Relaxed structures: TlHgCl3

Films of TlHgCl3 with (010) faces were cut to different thicknesses. Each has the bulk's composition, and bare surfaces. The in-plane lattice was held at the bulk's, and all atoms relaxed.

TlHgCl3 (Pnma), relaxed in PBEsol:
{"group": "Pnma", "cell": {"a": 9.124, "b": 4.294, "c": 13.889}, "sites": [["Cl", "4c", 0.0407, 0.75, 0.3959], ["Cl", "4c", 0.1548, 0.75, 0.9834], ["Cl", "4c", 0.226, 0.25, 0.2055], ["Hg", "4c", 0.1719, 0.75, 0.5469], ["Tl", "4c", 0.0459, 0.25, 0.8341]]}

The (010) surface of TlHgCl3 (Pnma), 4.3 Å film, relaxed in PBEsol:
20
Lattice="13.8902 0 0 0 9.1238 0 0 0 15.1487" pbc="T T F"
Cl 6.617 3.471 5.996
Cl 0.328 8.033 5.996
Cl 12.63 3.936 6.411
Cl 8.205 8.498 6.411
Cl 2.656 2.127 6.597
Cl 4.289 6.689 6.597
Tl 11.494 0.509 7.087
Tl 9.342 5.07 7.087
Hg 7.594 1.685 7.328
Hg 13.242 6.247 7.328
Hg 0.648 2.877 7.821
Hg 6.297 7.439 7.821
Tl 4.549 4.053 8.062
Tl 2.396 8.615 8.062
Cl 9.601 2.435 8.552
Cl 11.234 6.996 8.552
Cl 5.685 0.626 8.737
Cl 1.26 5.187 8.737
Cl 13.562 1.091 9.153
Cl 7.273 5.653 9.153

The (010) surface of TlHgCl3 (Pnma), 6.4 Å film, relaxed in PBEsol:
30
Lattice="13.8902 0 0 0 9.1238 0 0 0 17.2975" pbc="T T F"
Cl 12.474 3.435 5.604
Cl 8.361 7.997 5.604
Cl 7.407 2.856 6.33
Cl 13.428 7.418 6.33
Tl 11.077 0.687 6.645
Cl 2.846 2.177 6.641
Hg 0.618 2.954 6.648
Tl 9.758 5.249 6.645
Cl 4.1 6.739 6.641
Hg 6.327 7.516 6.648
Cl 5.832 0.213 8.649
Cl 13.483 1.235 8.649
Hg 7.466 2.742 8.649
Cl 10.293 2.912 8.649
Tl 4.163 4.304 8.649
Cl 1.113 4.775 8.649
Cl 7.353 5.797 8.649
Hg 13.369 7.304 8.649
Cl 10.542 7.474 8.649
Tl 2.782 8.866 8.649
Hg 0.618 2.954 10.649
Hg 6.327 7.516 10.649
Tl 11.077 0.687 10.652
Cl 2.846 2.177 10.657
Tl 9.758 5.249 10.652
Cl 4.1 6.739 10.657
Cl 7.407 2.856 10.967
Cl 13.428 7.418 10.967
Cl 12.474 3.435 11.694
Cl 8.361 7.997 11.694

The (010) surface of TlHgCl3 (Pnma), 8.6 Å film, relaxed in PBEsol:
40
Lattice="13.8902 0 0 0 9.1238 0 0 0 19.4462" pbc="T T F"
Cl 12.307 3.373 5.821
Cl 8.528 7.935 5.821
Cl 2.784 2.101 6.403
Cl 4.161 6.663 6.403
Hg 0.57 2.823 6.514
Cl 6.925 3.27 6.511
Hg 6.375 7.385 6.514
Cl 0.02 7.832 6.511
Tl 11.399 0.326 6.851
Tl 9.436 4.888 6.851
Tl 4.598 4.171 8.271
Tl 2.347 8.733 8.271
Cl 5.673 0.228 8.399
Cl 1.272 4.79 8.399
Hg 7.509 1.805 8.576
Hg 13.326 6.367 8.576
Cl 13.516 1.41 8.756
Cl 9.848 2.39 8.83
Cl 7.319 5.972 8.756
Cl 10.987 6.952 8.83
Cl 2.903 2.171 10.616
Cl 4.042 6.733 10.616
Cl 6.571 3.152 10.69
Cl 0.374 7.714 10.69
Hg 0.564 2.757 10.871
Hg 6.381 7.319 10.871
Cl 12.618 4.334 11.048
Cl 8.217 8.896 11.048
Tl 11.543 0.391 11.175
Tl 9.292 4.953 11.175
Tl 4.454 4.236 12.595
Tl 2.491 8.798 12.595
Cl 13.87 1.292 12.935
Hg 7.515 1.739 12.932
Cl 6.965 5.854 12.935
Hg 13.32 6.301 12.932
Cl 9.729 2.461 13.043
Cl 11.106 7.023 13.043
Cl 5.362 1.189 13.625
Cl 1.583 5.751 13.625
